Relaxed structures: Ti12In3Sn

In Ti12In3Sn, one In atom in 6 (site 1 of 2) was replaced by Zn or Cd. All runs used one cell of 32 atoms, in which the atoms and the lattice relaxed.

Ti12In3Sn (Pmmm), relaxed in r2SCAN:
{"group": "Pmmm", "cell": {"a": 5.231, "b": 5.234, "c": 10.468}, "sites": [["In", "1f", 0.5, 0.5, 0], ["In", "2q", 0, 0, 0.2502], ["Sn", "1h", 0.5, 0.5, 0.5], ["Ti", "2i", 0.2499, 0, 0], ["Ti", "2j", 0.2494, 0, 0.5], ["Ti", "2r", 0, 0.5, 0.1239], ["Ti", "2r", 0, 0.5, 0.3736], ["Ti", "4v", 0.5, 0.2499, 0.2506]]}

Ti12In3Sn (Pmmm), relaxed in PBEsol:
{"group": "Pmmm", "cell": {"a": 5.179, "b": 5.18, "c": 10.36}, "sites": [["In", "1f", 0.5, 0.5, 0], ["In", "2q", 0, 0, 0.2502], ["Sn", "1h", 0.5, 0.5, 0.5], ["Ti", "2i", 0.2498, 0, 0], ["Ti", "2j", 0.2493, 0, 0.5], ["Ti", "2r", 0, 0.5, 0.1241], ["Ti", "2r", 0, 0.5, 0.3738], ["Ti", "4v", 0.5, 0.2497, 0.2505]]}

Ti12In3Sn (Pmmm), relaxed in r2SCAN+D3(BJ):
{"group": "Pmmm", "cell": {"a": 5.195, "b": 5.197, "c": 10.395}, "sites": [["In", "1f", 0.5, 0.5, 0], ["In", "2q", 0, 0, 0.2501], ["Sn", "1h", 0.5, 0.5, 0.5], ["Ti", "2i", 0.2499, 0, 0], ["Ti", "2j", 0.2493, 0, 0.5], ["Ti", "2r", 0, 0.5, 0.124], ["Ti", "2r", 0, 0.5, 0.3736], ["Ti", "4v", 0.5, 0.2498, 0.2505]]}

Ti12In3Sn (Pmmm), relaxed in HSE06:
{"group": "Pmmm", "cell": {"a": 5.221, "b": 5.227, "c": 10.451}, "sites": [["In", "1f", 0.5, 0.5, 0], ["In", "2q", 0, 0, 0.25], ["Sn", "1h", 0.5, 0.5, 0.5], ["Ti", "2i", 0.2501, 0, 0], ["Ti", "2j", 0.2497, 0, 0.5], ["Ti", "2r", 0, 0.5, 0.1228], ["Ti", "2r", 0, 0.5, 0.3728], ["Ti", "4v", 0.5, 0.2501, 0.2511]]}

Zn substituting for In (site 1 of 2) in Ti12In3Sn (Pmmm), 1 in 6, relaxed in r2SCAN:
{"group": "Fmmm", "cell": {"a": 10.411, "b": 10.423, "c": 20.849}, "sites": [["In", "4a", 0, 0, 0], ["In", "16j", 0.25, 0.25, 0.1249], ["Sn", "8i", 0, 0, 0.2514], ["Ti", "16l", 0.1256, 0.25, 0.25], ["Ti", "16m", 0, 0.1229, 0.379], ["Ti", "16m", 0, 0.1259, 0.1261], ["Ti", "16n", 0.2439, 0, 0.4393], ["Ti", "16n", 0.2485, 0, 0.1862], ["Ti", "16o", 0.1234, 0.244, 0.5], ["Zn", "4b", 0, 0, 0.5]]}

Zn substituting for In (site 1 of 2) in Ti12In3Sn (Pmmm), 1 in 6, relaxed in PBEsol:
{"group": "Fmmm", "cell": {"a": 10.306, "b": 10.318, "c": 20.637}, "sites": [["In", "4a", 0, 0, 0], ["In", "16j", 0.25, 0.25, 0.1249], ["Sn", "8i", 0, 0, 0.2516], ["Ti", "16l", 0.1256, 0.25, 0.25], ["Ti", "16m", 0, 0.123, 0.379], ["Ti", "16m", 0, 0.1258, 0.1262], ["Ti", "16n", 0.2438, 0, 0.4392], ["Ti", "16n", 0.2484, 0, 0.1862], ["Ti", "16o", 0.1234, 0.2436, 0.5], ["Zn", "4b", 0, 0, 0.5]]}

Zn substituting for In (site 1 of 2) in Ti12In3Sn (Pmmm), 1 in 6, relaxed in HSE06:
{"group": "Fmmm", "cell": {"a": 10.392, "b": 10.414, "c": 20.823}, "sites": [["In", "4a", 0, 0, 0], ["In", "16j", 0.25, 0.25, 0.125], ["Sn", "8i", 0, 0, 0.2511], ["Ti", "16l", 0.1256, 0.25, 0.25], ["Ti", "16m", 0, 0.1224, 0.3786], ["Ti", "16m", 0, 0.1264, 0.1263], ["Ti", "16n", 0.2445, 0, 0.4398], ["Ti", "16n", 0.2485, 0, 0.1858], ["Ti", "16o", 0.1235, 0.2452, 0.5], ["Zn", "4b", 0, 0, 0.5]]}

Cd substituting for In (site 1 of 2) in Ti12In3Sn (Pmmm), 1 in 6, relaxed in r2SCAN:
{"group": "Fmmm", "cell": {"a": 10.451, "b": 10.459, "c": 20.913}, "sites": [["Cd", "4b", 0, 0, 0.5], ["In", "4a", 0, 0, 0], ["In", "16j", 0.25, 0.25, 0.1251], ["Sn", "8i", 0, 0, 0.2502], ["Ti", "16l", 0.1253, 0.25, 0.25], ["Ti", "16m", 0, 0.1244, 0.3754], ["Ti", "16m", 0, 0.1254, 0.1254], ["Ti", "16n", 0.249, 0, 0.4384], ["Ti", "16n", 0.2497, 0, 0.1866], ["Ti", "16o", 0.1247, 0.249, 0.5]]}

Cd substituting for In (site 1 of 2) in Ti12In3Sn (Pmmm), 1 in 6, relaxed in PBEsol:
{"group": "Fmmm", "cell": {"a": 10.346, "b": 10.352, "c": 20.698}, "sites": [["Cd", "4b", 0, 0, 0.5], ["In", "4a", 0, 0, 0], ["In", "16j", 0.25, 0.25, 0.1251], ["Sn", "8i", 0, 0, 0.2502], ["Ti", "16l", 0.1253, 0.25, 0.25], ["Ti", "16m", 0, 0.1245, 0.3754], ["Ti", "16m", 0, 0.1254, 0.1254], ["Ti", "16n", 0.249, 0, 0.4382], ["Ti", "16n", 0.2497, 0, 0.1867], ["Ti", "16o", 0.1247, 0.249, 0.5]]}

Cd substituting for In (site 1 of 2) in Ti12In3Sn (Pmmm), 1 in 6, relaxed in r2SCAN+D3(BJ):
{"group": "Fmmm", "cell": {"a": 10.378, "b": 10.386, "c": 20.766}, "sites": [["Cd", "4b", 0, 0, 0.5], ["In", "4a", 0, 0, 0], ["In", "16j", 0.25, 0.25, 0.1251], ["Sn", "8i", 0, 0, 0.2502], ["Ti", "16l", 0.1253, 0.25, 0.25], ["Ti", "16m", 0, 0.1244, 0.3754], ["Ti", "16m", 0, 0.1254, 0.1254], ["Ti", "16n", 0.249, 0, 0.4384], ["Ti", "16n", 0.2497, 0, 0.1866], ["Ti", "16o", 0.1246, 0.249, 0.5]]}

Cd substituting for In (site 1 of 2) in Ti12In3Sn (Pmmm), 1 in 6, relaxed in HSE06:
{"group": "Fmmm", "cell": {"a": 10.428, "b": 10.45, "c": 20.88}, "sites": [["Cd", "4b", 0, 0, 0.5], ["In", "4a", 0, 0, 0], ["In", "16j", 0.25, 0.25, 0.125], ["Sn", "8i", 0, 0, 0.25], ["Ti", "16l", 0.1252, 0.25, 0.25], ["Ti", "16m", 0, 0.124, 0.375], ["Ti", "16m", 0, 0.1256, 0.1257], ["Ti", "16n", 0.2492, 0, 0.4392], ["Ti", "16n", 0.2496, 0, 0.186], ["Ti", "16o", 0.1246, 0.2493, 0.5]]}
